Relaxed structures: Ru

In pure Ru, one Ru atom in 36 was replaced by Zr, Hf or Ta. All runs used one cell of 36 atoms, in which the atoms and the lattice relaxed.

Zr substituting for Ru in Ru (P63/mmc), 1 in 36, relaxed in r2SCAN:
{"group": "P-6m2", "cell": {"a": 8.146, "c": 8.572}, "sites": [["Ru", "1b", 0, 0, 0.5], ["Ru", "1c", "1/3", "2/3", 0], ["Ru", "1d", "1/3", "2/3", 0.5], ["Ru", "1e", "2/3", "1/3", 0], ["Ru", "1f", "2/3", "1/3", 0.5], ["Ru", "6l", 0.3396, 0.0003, 0], ["Ru", "6m", 0.337, 0.0025, 0.5], ["Ru", "6n", 0.111, 0.5555, 0.2507], ["Ru", "6n", 0.1132, 0.2265, 0.2568], ["Ru", "6n", 0.443, 0.2215, 0.2499], ["Zr", "1a", 0, 0, 0]]}

Zr substituting for Ru in Ru (P63/mmc), 1 in 36, relaxed in PBEsol:
{"group": "P-6m2", "cell": {"a": 8.105, "c": 8.542}, "sites": [["Ru", "1b", 0, 0, 0.5], ["Ru", "1c", "1/3", "2/3", 0], ["Ru", "1d", "1/3", "2/3", 0.5], ["Ru", "1e", "2/3", "1/3", 0], ["Ru", "1f", "2/3", "1/3", 0.5], ["Ru", "6l", 0.3393, 0.0003, 0], ["Ru", "6m", 0.3366, 0.0022, 0.5], ["Ru", "6n", 0.111, 0.5555, 0.2507], ["Ru", "6n", 0.1131, 0.2262, 0.2564], ["Ru", "6n", 0.4432, 0.2216, 0.25], ["Zr", "1a", 0, 0, 0]]}

Zr substituting for Ru in Ru (P63/mmc), 1 in 36, relaxed in HSE06:
{"group": "P-6m2", "cell": {"a": 8.093, "c": 8.499}, "sites": [["Ru", "1b", 0, 0, 0.5], ["Ru", "1c", "1/3", "2/3", 0], ["Ru", "1d", "1/3", "2/3", 0.5], ["Ru", "1e", "2/3", "1/3", 0], ["Ru", "1f", "2/3", "1/3", 0.5], ["Ru", "6l", 0.3399, 0.0003, 0], ["Ru", "6m", 0.3373, 0.0029, 0.5], ["Ru", "6n", 0.1109, 0.5554, 0.2506], ["Ru", "6n", 0.1132, 0.2265, 0.2567], ["Ru", "6n", 0.4428, 0.2214, 0.2498], ["Zr", "1a", 0, 0, 0]]}

Hf substituting for Ru in Ru (P63/mmc), 1 in 36, relaxed in r2SCAN:
{"group": "P-6m2", "cell": {"a": 8.142, "c": 8.57}, "sites": [["Hf", "1a", 0, 0, 0], ["Ru", "1b", 0, 0, 0.5], ["Ru", "1c", "1/3", "2/3", 0], ["Ru", "1d", "1/3", "2/3", 0.5], ["Ru", "1e", "2/3", "1/3", 0], ["Ru", "1f", "2/3", "1/3", 0.5], ["Ru", "6l", 0.3391, 0.0005, 0], ["Ru", "6m", 0.3369, 0.0024, 0.5], ["Ru", "6n", 0.1111, 0.5555, 0.2505], ["Ru", "6n", 0.113, 0.226, 0.2565], ["Ru", "6n", 0.4432, 0.2216, 0.2499]]}

Hf substituting for Ru in Ru (P63/mmc), 1 in 36, relaxed in PBEsol:
{"group": "P-6m2", "cell": {"a": 8.102, "c": 8.541}, "sites": [["Hf", "1a", 0, 0, 0], ["Ru", "1b", 0, 0, 0.5], ["Ru", "1c", "1/3", "2/3", 0], ["Ru", "1d", "1/3", "2/3", 0.5], ["Ru", "1e", "2/3", "1/3", 0], ["Ru", "1f", "2/3", "1/3", 0.5], ["Ru", "6l", 0.339, 0.0005, 0], ["Ru", "6m", 0.3366, 0.0021, 0.5], ["Ru", "6n", 0.111, 0.5555, 0.2506], ["Ru", "6n", 0.1129, 0.2258, 0.2562], ["Ru", "6n", 0.4433, 0.2217, 0.2501]]}

Hf substituting for Ru in Ru (P63/mmc), 1 in 36, relaxed in HSE06:
{"group": "P-6m2", "cell": {"a": 8.091, "c": 8.499}, "sites": [["Hf", "1a", 0, 0, 0], ["Ru", "1b", 0, 0, 0.5], ["Ru", "1c", "1/3", "2/3", 0], ["Ru", "1d", "1/3", "2/3", 0.5], ["Ru", "1e", "2/3", "1/3", 0], ["Ru", "1f", "2/3", "1/3", 0.5], ["Ru", "6l", 0.3397, 0.0004, 0], ["Ru", "6m", 0.3374, 0.0029, 0.5], ["Ru", "6n", 0.1109, 0.5554, 0.2505], ["Ru", "6n", 0.1131, 0.2262, 0.2567], ["Ru", "6n", 0.443, 0.2215, 0.2498]]}

Ta substituting for Ru in Ru (P63/mmc), 1 in 36, relaxed in r2SCAN:
{"group": "P-6m2", "cell": {"a": 8.131, "c": 8.555}, "sites": [["Ru", "1b", 0, 0, 0.5], ["Ru", "1c", "1/3", "2/3", 0], ["Ru", "1d", "1/3", "2/3", 0.5], ["Ru", "1e", "2/3", "1/3", 0], ["Ru", "1f", "2/3", "1/3", 0.5], ["Ru", "6l", 0.3366, 0.0008, 0], ["Ru", "6m", 0.3361, 0.0021, 0.5], ["Ru", "6n", 0.1113, 0.5556, 0.2503], ["Ru", "6n", 0.1121, 0.2242, 0.2537], ["Ru", "6n", 0.4436, 0.2218, 0.2497], ["Ta", "1a", 0, 0, 0]]}

Ta substituting for Ru in Ru (P63/mmc), 1 in 36, relaxed in PBEsol:
{"group": "P-6m2", "cell": {"a": 8.092, "c": 8.526}, "sites": [["Ru", "1b", 0, 0, 0.5], ["Ru", "1c", "1/3", "2/3", 0], ["Ru", "1d", "1/3", "2/3", 0.5], ["Ru", "1e", "2/3", "1/3", 0], ["Ru", "1f", "2/3", "1/3", 0.5], ["Ru", "6l", 0.3366, 0.0007, 0], ["Ru", "6m", 0.3358, 0.0019, 0.5], ["Ru", "6n", 0.1112, 0.5556, 0.2503], ["Ru", "6n", 0.1121, 0.2242, 0.2536], ["Ru", "6n", 0.4438, 0.2219, 0.2498], ["Ta", "1a", 0, 0, 0]]}

Ta substituting for Ru in Ru (P63/mmc), 1 in 36, relaxed in HSE06:
{"group": "P-6m2", "cell": {"a": 8.079, "c": 8.483}, "sites": [["Ru", "1b", 0, 0, 0.5], ["Ru", "1c", "1/3", "2/3", 0], ["Ru", "1d", "1/3", "2/3", 0.5], ["Ru", "1e", "2/3", "1/3", 0], ["Ru", "1f", "2/3", "1/3", 0.5], ["Ru", "6l", 0.3371, 0.0008, 0], ["Ru", "6m", 0.3364, 0.0026, 0.5], ["Ru", "6n", 0.1112, 0.5556, 0.2502], ["Ru", "6n", 0.1122, 0.2243, 0.2539], ["Ru", "6n", 0.4434, 0.2217, 0.2496], ["Ta", "1a", 0, 0, 0]]}
